Relaxed structures: In8SeSTe6

Hydrostatic pressure was applied to In8SeSTe6. The atoms and the lattice relaxed at each pressure.

In8SeSTe6 (Cmm2), unstable to distortion according to a learned potential, relaxed in r2SCAN+rVV10 (VASP):
{"group": "Cmm2", "cell": {"a": 7.062, "b": 11.867, "c": 11.841}, "sites": [["In", "4c", 0.25, 0.25, 0.0005], ["In", "4c", 0.25, 0.25, 0.5017], ["In", "4d", 0.2411, 0, 0.7623], ["In", "4d", 0.2441, 0.5, 0.2399], ["S", "2a", 0, 0, 0.9173], ["Se", "2b", 0, 0.5, 0.0719], ["Te", "2a", 0, 0, 0.5713], ["Te", "2b", 0, 0.5, 0.4288], ["Te", "4e", 0, 0.1823, 0.2451], ["Te", "4e", 0, 0.3188, 0.7558]]}

In8SeSTe6 (Cmm2), at 1.5 GPa, relaxed in PBE (VASP):
{"group": "Cmm2", "cell": {"a": 7.04, "b": 11.758, "c": 11.764}, "sites": [["In", "4c", 0.25, 0.25, 0.0007], ["In", "4c", 0.25, 0.25, 0.5017], ["In", "4d", 0.2413, 0, 0.7613], ["In", "4d", 0.2442, 0.5, 0.2408], ["S", "2a", 0, 0, 0.9194], ["Se", "2b", 0, 0.5, 0.0691], ["Te", "2a", 0, 0, 0.5666], ["Te", "2b", 0, 0.5, 0.4335], ["Te", "4e", 0, 0.1865, 0.2466], ["Te", "4e", 0, 0.3147, 0.7546]]}

In8SeSTe6 (Cmm2), at 1.5 GPa, relaxed in r2SCAN+rVV10 (VASP):
{"group": "Cmm2", "cell": {"a": 6.994, "b": 11.621, "c": 11.559}, "sites": [["In", "4c", 0.25, 0.25, 0.0004], ["In", "4c", 0.25, 0.25, 0.5015], ["In", "4d", 0.241, 0, 0.7637], ["In", "4d", 0.2441, 0.5, 0.2388], ["S", "2a", 0, 0, 0.9235], ["Se", "2b", 0, 0.5, 0.0662], ["Te", "2a", 0, 0, 0.568], ["Te", "2b", 0, 0.5, 0.4325], ["Te", "4e", 0, 0.1859, 0.2462], ["Te", "4e", 0, 0.3152, 0.7544]]}

In8SeSTe6 (Cmm2), at 3 GPa, relaxed in PBE (VASP):
{"group": "Cmm2", "cell": {"a": 7.022, "b": 11.484, "c": 11.354}, "sites": [["In", "4c", 0.25, 0.25, 0.0001], ["In", "4c", 0.25, 0.25, 0.5008], ["In", "4d", 0.242, 0, 0.7669], ["In", "4d", 0.2451, 0.5, 0.2366], ["S", "2a", 0, 0, 0.9312], ["Se", "2b", 0, 0.5, 0.0586], ["Te", "2a", 0, 0, 0.5653], ["Te", "2b", 0, 0.5, 0.436], ["Te", "4e", 0, 0.1915, 0.2487], ["Te", "4e", 0, 0.3097, 0.7513]]}

In8SeSTe6 (Cmm2), at 3 GPa, relaxed in r2SCAN+rVV10 (VASP):
{"group": "Cmm2", "cell": {"a": 6.977, "b": 11.389, "c": 11.235}, "sites": [["In", "4c", 0.25, 0.25, 0.5007], ["In", "4c", 0.25, 0.25, 0.9998], ["In", "4d", 0.2417, 0, 0.7681], ["In", "4d", 0.2449, 0.5, 0.2357], ["S", "2a", 0, 0, 0.9326], ["Se", "2b", 0, 0.5, 0.0584], ["Te", "2a", 0, 0, 0.5668], ["Te", "2b", 0, 0.5, 0.4346], ["Te", "4e", 0, 0.1901, 0.2481], ["Te", "4e", 0, 0.311, 0.7513]]}

In8SeSTe6 (Cmm2), at 4.5 GPa, relaxed in PBE (VASP):
{"group": "Cmm2", "cell": {"a": 7.008, "b": 11.263, "c": 11.094}, "sites": [["In", "4c", 0.25, 0.25, 0.5008], ["In", "4c", 0.25, 0.25, 0.9994], ["In", "4d", 0.2425, 0, 0.7694], ["In", "4d", 0.2455, 0.5, 0.235], ["S", "2a", 0, 0, 0.9378], ["Se", "2b", 0, 0.5, 0.0529], ["Te", "2a", 0, 0, 0.5631], ["Te", "2b", 0, 0.5, 0.4389], ["Te", "4e", 0, 0.1957, 0.2489], ["Te", "4e", 0, 0.3051, 0.7501]]}

In8SeSTe6 (Cmm2), at 4.5 GPa, relaxed in r2SCAN+rVV10 (VASP):
{"group": "Cmm2", "cell": {"a": 6.977, "b": 11.189, "c": 10.985}, "sites": [["In", "4c", 0.25, 0.25, 0.5012], ["In", "4c", 0.25, 0.25, 0.9991], ["In", "4d", 0.2423, 0, 0.77], ["In", "4d", 0.2454, 0.5, 0.2343], ["S", "2a", 0, 0, 0.9381], ["Se", "2b", 0, 0.5, 0.0535], ["Te", "2a", 0, 0, 0.5646], ["Te", "2b", 0, 0.5, 0.4371], ["Te", "4e", 0, 0.1939, 0.2481], ["Te", "4e", 0, 0.3065, 0.7506]]}
